Relaxed structures: BaAl4

Films of BaAl4 with (100) faces were cut to different thicknesses. Each has the bulk's composition, and bare surfaces. The in-plane lattice was held at the bulk's, and all atoms relaxed.

BaAl4 (I4/mmm), relaxed in PBEsol (GPAW):
{"group": "I4/mmm", "cell": {"a": 4.517, "c": 11.282}, "sites": [["Al", "4d", 0, 0.5, 0.25], ["Al", "4e", 0, 0, 0.3817], ["Ba", "2a", 0, 0, 0]]}

The (100) surface of BaAl4 (I4/mmm), 6.8 Å film, relaxed in PBEsol (GPAW):
15
Lattice="11.2818 0 0 0 4.517 0 0 0 17.517" pbc="T T F"
Al 1.362 2.258 6.374
Ba 5.641 2.258 6.355
Al 9.919 2.258 6.374
Al 2.767 0 6.584
Al 8.515 0 6.584
Ba 0 0 8.758
Al 4.308 0 8.758
Al 6.974 0 8.758
Al 2.697 2.258 8.758
Al 8.585 2.258 8.758
Al 2.767 0 10.933
Al 8.515 0 10.933
Al 1.362 2.258 11.143
Al 9.919 2.258 11.143
Ba 5.641 2.258 11.162

The (100) surface of BaAl4 (I4/mmm), 9.0 Å film, relaxed in PBEsol (GPAW):
20
Lattice="11.2818 0 0 0 4.517 0 0 0 19.7755" pbc="T T F"
Al 1.345 2.258 6.413
Ba 5.641 2.258 6.381
Al 9.937 2.258 6.413
Al 2.739 0 6.606
Al 8.543 0 6.606
Al 4.314 0 8.733
Al 6.968 0 8.733
Al 2.78 2.258 8.732
Al 8.502 2.258 8.732
Ba 0 0 8.781
Al 2.861 0 11.044
Al 8.421 0 11.044
Al 1.327 2.258 11.043
Ba 5.641 2.258 10.994
Al 9.955 2.258 11.043
Al 2.902 2.258 13.17
Al 8.379 2.258 13.17
Ba 0 0 13.395
Al 4.296 0 13.363
Al 6.985 0 13.363

The (100) surface of BaAl4 (I4/mmm), 11.3 Å film, relaxed in PBEsol (GPAW):
25
Lattice="11.2818 0 0 0 4.517 0 0 0 22.034" pbc="T T F"
Al 1.358 2.258 6.41
Ba 5.641 2.258 6.392
Al 9.924 2.258 6.41
Al 2.749 0 6.593
Al 8.532 0 6.593
Al 4.315 0 8.722
Al 6.967 0 8.722
Al 2.782 2.258 8.728
Al 8.5 2.258 8.728
Ba 0 0 8.758
Al 2.828 0 11.017
Al 8.454 0 11.017
Al 1.35 2.258 11.017
Ba 5.641 2.258 11.017
Al 9.932 2.258 11.017
Ba 0 0 13.276
Al 4.315 0 13.311
Al 6.967 0 13.311
Al 2.782 2.258 13.306
Al 8.5 2.258 13.306
Al 2.749 0 15.441
Al 8.532 0 15.441
Al 1.358 2.258 15.624
Ba 5.641 2.258 15.642
Al 9.924 2.258 15.624

The (100) surface of BaAl4 (I4/mmm), 13.6 Å film, relaxed in PBEsol (GPAW):
30
Lattice="11.2818 0 0 0 4.517 0 0 0 24.2925" pbc="T T F"
Al 1.351 2.258 6.421
Ba 5.641 2.258 6.391
Al 9.931 2.258 6.421
Al 2.761 0 6.594
Al 8.521 0 6.594
Al 4.316 0 8.72
Al 6.966 0 8.72
Al 2.778 2.258 8.728
Al 8.503 2.258 8.728
Ba 0 0 8.77
Al 2.83 0 11.015
Al 8.452 0 11.015
Al 1.337 2.258 11.015
Ba 5.641 2.258 11.004
Al 9.945 2.258 11.015
Ba 0 0 13.288
Al 4.304 0 13.277
Al 6.978 0 13.277
Al 2.811 2.258 13.277
Al 8.471 2.258 13.277
Ba 5.641 2.258 15.523
Al 2.862 0 15.565
Al 8.419 0 15.565
Al 1.325 2.258 15.572
Al 9.957 2.258 15.572
Al 2.88 2.258 17.699
Al 8.402 2.258 17.699
Ba 0 0 17.901
Al 4.29 0 17.872
Al 6.992 0 17.872
